Relaxed structures: Ba2CaSnTe4

In Ba2CaSnTe4, a fraction x of the Sn atoms was replaced by Ge. Every composition used one cell of 16 atoms with 2 of these sites, and the atoms and the lattice relaxed.

Ba2CaSnTe4 (P2/m), relaxed in HSE06 (VASP):
{"group": "P2/m", "cell": {"a": 8.225, "b": 4.74, "c": 8.24, "beta": 109.36}, "sites": [["Ba", "1a", 0, 0, 0], ["Ba", "1f", 0, 0.5, 0.5], ["Ca", "1e", 0.5, 0.5, 0], ["Sn", "1g", 0.5, 0, 0.5], ["Te", "2m", 0.2748, 0, 0.7586], ["Te", "2n", 0.2744, 0.5, 0.2573]]}

Ba4Ca2SnGeTe8 (C2/m), relaxed in PBEsol (VASP):
{"group": "C2/m", "cell": {"a": 16.143, "b": 9.283, "c": 9.342, "beta": 125.33}, "sites": [["Ba", "2a", 0, 0, 0], ["Ba", "2b", 0, 0.5, 0], ["Ba", "4e", 0.25, 0.25, 0], ["Ca", "4f", 0.25, 0.25, 0.5], ["Ge", "2c", 0, 0, 0.5], ["Sn", "2d", 0, 0.5, 0.5], ["Te", "4i", 0.2358, 0, 0.7189], ["Te", "4i", 0.2418, 0.5, 0.7243], ["Te", "8j", 0.0086, 0.2436, 0.2805]]}

Ba2CaGeTe4 (P2/m), relaxed in HSE06 (VASP):
{"group": "P2/m", "cell": {"a": 8.101, "b": 4.668, "c": 8.133, "beta": 109.33}, "sites": [["Ba", "1a", 0, 0, 0], ["Ba", "1e", 0.5, 0.5, 0], ["Ca", "1f", 0, 0.5, 0.5], ["Ge", "1g", 0.5, 0, 0.5], ["Te", "2m", 0.2472, 0, 0.7192], ["Te", "2n", 0.2688, 0.5, 0.2854]]}

Ba2CaGeTe4 (P2/m), relaxed in PBEsol (VASP):
{"group": "P2/m", "cell": {"a": 8.0, "b": 4.601, "c": 8.034, "beta": 109.25}, "sites": [["Ba", "1a", 0, 0, 0], ["Ba", "1e", 0.5, 0.5, 0], ["Ca", "1f", 0, 0.5, 0.5], ["Ge", "1g", 0.5, 0, 0.5], ["Te", "2m", 0.2472, 0, 0.7185], ["Te", "2n", 0.2691, 0.5, 0.2861]]}
